Relaxed structures: WAlSe4

In WAlSe4, a fraction x of the Al atoms was replaced by Ga. Every composition used one cell of 12 atoms with 2 of these sites, and the atoms and the lattice relaxed.

WAlSe4 (C2/m), relaxed in SG4 (VASP):
{"group": "C2/m", "cell": {"a": 11.101, "b": 7.03, "c": 6.317, "beta": 95.9}, "sites": [["Al", "4i", 0.2216, 0, 0.5495], ["Se", "4i", 0.1197, 0, 0.8806], ["Se", "4i", 0.1558, 0.5, 0.862], ["Se", "8j", 0.1153, 0.2653, 0.359], ["W", "4g", 0, 0.3016, 0]]}

WAlSe4 (C2/m), relaxed in revTPSS (VASP):
{"group": "C2/m", "cell": {"a": 11.281, "b": 7.054, "c": 6.4, "beta": 96.73}, "sites": [["Al", "4i", 0.2183, 0, 0.5576], ["Se", "4i", 0.1167, 0, 0.8781], ["Se", "4i", 0.1516, 0.5, 0.8625], ["Se", "8j", 0.119, 0.2652, 0.3548], ["W", "4g", 0, 0.3035, 0]]}

W2AlGaSe8 (Cm), relaxed in PBEsol (VASP):
{"group": "Cm", "cell": {"a": 11.202, "b": 7.055, "c": 6.401, "beta": 97.01}, "sites": [["Al", "2a", 0.2831, 0.5, 0.4425], ["Ga", "2a", 0.2131, 0, 0.5601], ["Se", "2a", 0.1189, 0, 0.8888], ["Se", "2a", 0.1532, 0.5, 0.8634], ["Se", "2a", 0.3469, 0, 0.1345], ["Se", "2a", 0.3833, 0.5, 0.1191], ["Se", "4b", 0.116, 0.2709, 0.3577], ["Se", "4b", 0.3852, 0.2342, 0.6409], ["W", "4b", 0.4995, 0.1976, 0.9972]]}

W2AlGaSe8 (Cm), relaxed in LDA (GPAW):
{"group": "Cm", "cell": {"a": 11.082, "b": 7.004, "c": 6.334, "beta": 96.71}, "sites": [["Al", "2a", 0.2824, 0.5, 0.4448], ["Ga", "2a", 0.2141, 0, 0.5582], ["Se", "2a", 0.1195, 0, 0.8894], ["Se", "2a", 0.154, 0.5, 0.8624], ["Se", "2a", 0.3459, 0, 0.1353], ["Se", "2a", 0.3824, 0.5, 0.1189], ["Se", "4b", 0.115, 0.2712, 0.3581], ["Se", "4b", 0.3864, 0.2345, 0.6402], ["W", "4b", 0.4994, 0.1978, 0.9973]]}

W2AlGaSe8 (Cm), relaxed in SG4 (VASP):
{"group": "Cm", "cell": {"a": 11.148, "b": 7.036, "c": 6.365, "beta": 96.73}, "sites": [["Al", "2a", 0.2819, 0.5, 0.445], ["Ga", "2a", 0.2143, 0, 0.5588], ["Se", "2a", 0.1194, 0, 0.8894], ["Se", "2a", 0.1546, 0.5, 0.8621], ["Se", "2a", 0.3455, 0, 0.1355], ["Se", "2a", 0.3824, 0.5, 0.1185], ["Se", "4b", 0.1151, 0.2707, 0.3586], ["Se", "4b", 0.3863, 0.2341, 0.6394], ["W", "4b", 0.4995, 0.1977, 0.9973]]}

W2AlGaSe8 (Cm), relaxed in revTPSS (VASP):
{"group": "Cm", "cell": {"a": 11.321, "b": 7.066, "c": 6.427, "beta": 97.23}, "sites": [["Al", "2a", 0.2839, 0.5, 0.439], ["Ga", "2a", 0.2127, 0, 0.563], ["Se", "2a", 0.1169, 0, 0.886], ["Se", "2a", 0.1506, 0.5, 0.8625], ["Se", "2a", 0.3491, 0, 0.1359], ["Se", "2a", 0.3853, 0.5, 0.122], ["Se", "4b", 0.1185, 0.2702, 0.3548], ["Se", "4b", 0.383, 0.235, 0.6437], ["W", "4b", 0.4992, 0.196, 0.9973]]}

WGaSe4 (C2/m), relaxed in PBEsol (VASP):
{"group": "C2/m", "cell": {"a": 11.241, "b": 7.057, "c": 6.437, "beta": 97.69}, "sites": [["Ga", "4i", 0.2104, 0, 0.5627], ["Se", "4i", 0.1175, 0, 0.8898], ["Se", "4i", 0.1523, 0.5, 0.8653], ["Se", "8j", 0.1138, 0.2718, 0.3596], ["W", "4g", 0, 0.3026, 0]]}

WGaSe4 (C2/m), relaxed in LDA (GPAW):
{"group": "C2/m", "cell": {"a": 11.125, "b": 7.006, "c": 6.373, "beta": 97.42}, "sites": [["Ga", "4i", 0.2113, 0, 0.5613], ["Se", "4i", 0.1182, 0, 0.8907], ["Se", "4i", 0.1532, 0.5, 0.8645], ["Se", "8j", 0.1125, 0.2719, 0.3604], ["W", "4g", 0, 0.3024, 0]]}

WGaSe4 (C2/m), relaxed in SG4 (VASP):
{"group": "C2/m", "cell": {"a": 11.188, "b": 7.037, "c": 6.409, "beta": 97.52}, "sites": [["Ga", "4i", 0.2111, 0, 0.5619], ["Se", "4i", 0.1181, 0, 0.8908], ["Se", "4i", 0.1535, 0.5, 0.8643], ["Se", "8j", 0.113, 0.2719, 0.3607], ["W", "4g", 0, 0.3026, 0]]}

WGaSe4 (C2/m), relaxed in revTPSS (VASP):
{"group": "C2/m", "cell": {"a": 11.366, "b": 7.07, "c": 6.461, "beta": 97.83}, "sites": [["Ga", "4i", 0.2108, 0, 0.5671], ["Se", "4i", 0.1154, 0, 0.887], ["Se", "4i", 0.1498, 0.5, 0.8638], ["Se", "8j", 0.1163, 0.2703, 0.3565], ["W", "4g", 0, 0.3043, 0]]}
